Relaxed structures: Cu2CdSiTe4

Films of Cu2CdSiTe4 with (100) faces were cut to different thicknesses. Each has the bulk's composition, and bare surfaces. The in-plane lattice was held at the bulk's, and all atoms relaxed.

The (100) surface of Cu2CdSiTe4 (I-42m), 9.1 Å film, relaxed in PBEsol:
24
Lattice="11.7626 0 0 0 6.0902 0 0 0 21.906" pbc="T T F"
Te 10.231 1.777 6.279
Te 1.532 4.313 6.279
Si 0 3.045 7.723
Cu 9.697 0.224 8.044
Cu 2.066 5.866 8.044
Cd 5.881 3.045 9.067
Te 7.685 1.157 9.436
Te 1.538 1.753 9.369
Te 10.225 4.337 9.369
Te 4.078 4.933 9.436
Cd 0 0 10.953
Si 5.881 0 10.953
Cu 3.149 3.045 10.953
Cu 8.614 3.045 10.953
Te 4.078 1.157 12.47
Te 10.225 1.753 12.537
Te 1.538 4.337 12.537
Te 7.685 4.933 12.47
Cd 5.881 3.045 12.839
Cu 2.066 0.224 13.862
Cu 9.697 5.866 13.862
Si 0 3.045 14.183
Te 1.532 1.777 15.627
Te 10.231 4.313 15.627

The (100) surface of Cu2CdSiTe4 (I-42m), 12.2 Å film, relaxed in PBEsol:
32
Lattice="11.7626 0 0 0 6.0902 0 0 0 24.9513" pbc="T T F"
Te 10.274 1.687 6.306
Te 1.488 4.403 6.306
Si 0 3.045 7.701
Cu 9.721 0.195 8.117
Cu 2.042 5.895 8.117
Te 7.588 1.05 9.391
Te 1.584 1.847 9.366
Te 10.179 4.243 9.366
Te 4.174 5.04 9.391
Cd 5.881 3.045 10.108
Cd 0 0 10.716
Cu 8.565 2.912 10.873
Cu 3.197 3.178 10.873
Si 5.881 0 11.029
Te 4.286 1.485 12.459
Te 10.167 1.56 12.492
Te 1.595 4.53 12.492
Te 7.477 4.605 12.459
Si 0 3.045 13.923
Cu 2.684 0.133 14.079
Cu 9.079 5.958 14.079
Cd 5.881 3.045 14.235
Cd 0 0 14.843
Te 7.465 1.198 15.585
Te 1.707 1.995 15.56
Te 10.056 4.095 15.56
Te 4.297 4.892 15.585
Cu 3.84 2.85 16.834
Cu 7.923 3.24 16.834
Si 5.881 0 17.25
Te 4.393 1.358 18.646
Te 7.369 4.733 18.646

The (100) surface of Cu2CdSiTe4 (I-42m), 15.2 Å film, relaxed in PBEsol:
40
Lattice="11.7626 0 0 0 6.0902 0 0 0 27.9967" pbc="T T F"
Te 10.215 1.786 6.291
Te 1.547 4.304 6.291
Si 0 3.045 7.722
Cu 9.743 0.192 8.029
Cu 2.019 5.898 8.029
Te 7.639 1.065 9.377
Te 1.534 1.773 9.381
Te 10.229 4.318 9.381
Te 4.124 5.025 9.377
Cd 5.881 3.045 9.857
Cd 0 0 10.913
Cu 8.615 2.947 10.852
Cu 3.148 3.144 10.852
Si 5.881 0 10.959
Te 4.277 1.432 12.393
Te 7.485 4.658 12.393
Te 10.151 1.664 12.554
Te 1.611 4.426 12.554
Cu 2.839 0 13.998
Cu 8.923 0 13.998
Si 0 3.045 13.998
Cd 5.881 3.045 13.998
Te 1.611 1.664 15.443
Te 10.151 4.426 15.443
Te 7.485 1.432 15.604
Te 4.277 4.658 15.604
Si 5.881 0 17.038
Cd 0 0 17.083
Cu 3.148 2.947 17.144
Cu 8.615 3.144 17.144
Cd 5.881 3.045 18.14
Te 4.124 1.065 18.62
Te 10.229 1.773 18.616
Te 1.534 4.318 18.616
Te 7.639 5.025 18.62
Cu 2.019 0.192 19.968
Cu 9.743 5.898 19.968
Si 0 3.045 20.274
Te 1.547 1.786 21.706
Te 10.215 4.304 21.706
